Relaxed structures: Si3Ge3N8

In Si3Ge3N8, one Si atom in 6 (site 3 of 3) was replaced by Ce or Bi. All runs used one cell of 28 atoms, in which the atoms and the lattice relaxed.

Ce substituting for Si (site 3 of 3) in Si3Ge3N8 (Pm), 1 in 6, relaxed in PBEsol (GPAW):
28
Lattice="0 0 6.1688 7.9075 0.0411 0 3.9897 7.0244 0" pbc="T T T"
N 6.79 2.233 0.525
Ge 5.32 1.191 0.688
N 3.913 2.386 0.731
N 6.344 6.935 0.713
Si 2.309 1.673 0.756
Si 4.251 4.104 0.754
N 10.602 4.953 0.779
N 5.661 0.384 2.313
N 1.636 2.023 2.313
Ce 7.539 3.034 2.313
N 5.12 4.551 2.313
N 8.003 5.114 2.313
Ge 9.758 5.569 2.313
Ge 6.415 6.016 2.313
N 10.602 4.953 3.847
Ge 5.32 1.191 3.939
Si 2.309 1.673 3.87
N 3.913 2.386 3.896
Si 4.251 4.104 3.872
N 6.344 6.935 3.914
N 6.79 2.233 4.102
N 5.128 0.06 5.398
N 1.481 2.174 5.398
Si 7.71 2.792 5.398
N 7.911 4.545 5.398
N 5.027 4.607 5.398
Ge 9.622 5.292 5.398
Ge 6.491 5.808 5.398

Bi substituting for Si (site 3 of 3) in Si3Ge3N8 (Pm), 1 in 6, spin-polarized, relaxed in PBEsol (GPAW) (doubtful):
28
Lattice="0 0 6.1635 7.9541 0.055 0 4.0251 6.939 0" pbc="T T T"
N 6.97 1.981 0.487
Ge 5.344 1.174 0.692
N 3.976 2.407 0.741
N 6.41 6.9 0.732
Si 2.364 1.721 0.756
Si 4.273 4.128 0.754
N 10.65 4.933 0.766
N 5.499 0.329 2.311
N 1.671 2.146 2.311
Bi 7.571 2.879 2.311
N 5.097 4.59 2.311
N 8.019 4.96 2.311
Ge 9.772 5.448 2.311
Ge 6.469 5.941 2.311
Ge 5.344 1.174 3.931
Si 2.364 1.721 3.867
N 3.976 2.407 3.882
Si 4.273 4.128 3.869
N 10.65 4.933 3.857
N 6.41 6.9 3.891
N 6.97 1.981 4.136
N 5.068 0.068 5.393
N 1.563 2.226 5.393
Si 7.807 2.733 5.393
N 7.93 4.485 5.393
N 5.071 4.604 5.393
Ge 9.644 5.225 5.393
Ge 6.554 5.791 5.393
